Relaxed structures: BaCa2S3

Films of BaCa2S3 with (11-20) faces were cut to different thicknesses. Each has the bulk's composition, and bare surfaces. Indices refer to the conventional cell of the ordered crystal (P-3m1). The in-plane lattice was held at the bulk's, and all atoms relaxed.

BaCa2S3 (P-3m1), relaxed in PBEsol (GPAW):
{"group": "P-3m1", "cell": {"a": 4.149, "c": 10.23}, "sites": [["Ba", "1a", 0, 0, 0], ["Ca", "2d", "1/3", "2/3", 0.6544], ["S", "1b", 0, 0, 0.5], ["S", "2d", "1/3", "2/3", 0.192]]}

The (11-20) surface of BaCa2S3 (P-3m1), 4.1 Å film, relaxed in PBEsol (GPAW):
12
Lattice="10.2302 0 0 0 7.1856 0 0 0 15.0702" pbc="T T F"
Ba 0 3.593 6.369
S 5.115 3.593 6.504
S 8.431 0.925 6.585
S 1.799 6.261 6.585
Ca 3.457 1.286 6.955
Ca 6.773 5.899 6.955
Ca 6.773 2.306 8.116
Ca 3.457 4.879 8.116
S 1.799 2.668 8.486
S 8.431 4.518 8.486
S 5.115 0 8.566
Ba 0 0 8.702

The (11-20) surface of BaCa2S3 (P-3m1), 6.2 Å film, relaxed in PBEsol (GPAW):
18
Lattice="10.2302 0 0 0 7.1856 0 0 0 17.1404" pbc="T T F"
Ba 0 3.593 6.337
S 8.232 1.015 6.464
S 1.998 6.17 6.464
S 5.115 3.593 6.645
Ca 3.545 1.282 6.757
Ca 6.685 5.903 6.757
Ba 0 0 8.57
S 5.115 0 8.57
Ca 6.778 2.317 8.57
S 1.797 2.544 8.57
S 8.433 4.641 8.57
Ca 3.452 4.869 8.57
Ca 3.545 1.282 10.383
Ca 6.685 5.903 10.383
S 5.115 3.593 10.496
S 8.232 1.015 10.676
S 1.998 6.17 10.676
Ba 0 3.593 10.804

The (11-20) surface of BaCa2S3 (P-3m1), 8.3 Å film, relaxed in PBEsol (GPAW):
24
Lattice="10.2302 0 0 0 7.1856 0 0 0 19.2106" pbc="T T F"
Ba 0 3.593 6.3
S 8.216 1.046 6.457
S 2.015 6.14 6.457
S 5.115 3.593 6.641
Ca 3.575 1.248 6.845
Ca 6.655 5.938 6.845
Ba 0 0 8.419
Ca 6.772 2.344 8.427
Ca 3.458 4.842 8.427
S 1.824 2.52 8.45
S 8.407 4.666 8.45
S 5.115 0 8.681
S 5.115 3.593 10.53
S 8.407 1.073 10.761
Ca 3.458 1.249 10.784
Ba 0 3.593 10.791
Ca 6.772 5.936 10.784
S 1.824 6.113 10.761
Ca 6.655 2.345 12.365
Ca 3.575 4.841 12.365
S 5.115 0 12.569
S 2.015 2.547 12.753
S 8.216 4.639 12.753
Ba 0 0 12.911
